Computed properties of MgCuNCl (I-4m2)

The starting structure is that of Mg2NF (I4_1/amd), with half of the Mg replaced by Cu and F replaced by Cl in one ordered arrangement.

Structure relaxed by PBE in the program GPAW. Also run on that structure: r2SCAN (VASP). Relaxed separately: the machine-learned potential PET-MAD-S 1.6.

Computing times, on virtual CPUs of a shared server
Method | k-points | One run
PBE (GPAW) | 8×8×8 | 2.6 min on 6 CPUs
r2SCAN (VASP) | 8×8×8 | not given
PET-MAD-S 1.6 | n/a | under 1 s on 1 CPU
One run is the wall time to compute the 8-atom cell from scratch, at fixed geometry with those k-points, plus any analysis of its bands, orbitals and charges, which differs between methods.

A machine-learned potential finds that this structure, once disturbed, distorts and gains at least 262 meV per atom. The density of states is a broadened average over interpolated bands, and can be 20% or more from the value at the Fermi level itself.

data_MgCuNCl
_symmetry_space_group_name_H-M 'I-4m2'
_symmetry_Int_Tables_number 119
_cell_length_a 4.663
_cell_length_b 4.663
_cell_length_c 10.259
_cell_angle_alpha 90
_cell_angle_beta 90
_cell_angle_gamma 90
loop_
_atom_site_label
_atom_site_fract_x
_atom_site_fract_y
_atom_site_fract_z
N1 0 0 0
N2 0 0.5 0.25
Mg1 0 0 0.2016
Cl1 0 0 0.5
Cl2 0.5 0 0.25
Cu1 0 0.5 0.0536

At 0 K, PET-MAD-S 1.6 finds it unstable, with imaginary vibration at the zone centre (down to 164i cm⁻¹).

Method | Formation energy (eV/atom) | Volume per atom (Å³) | Density of states at E_F (states/eV per atom)
PBE | −0.165 | 13.94 | 0.76
PET-MAD-S 1.6 | −0.341 | 13.36 | n/a
r2SCAN | n/a | n/a | 0.64

It has no band gap in PBE, and the states at the Fermi level are mainly Cu d and N p.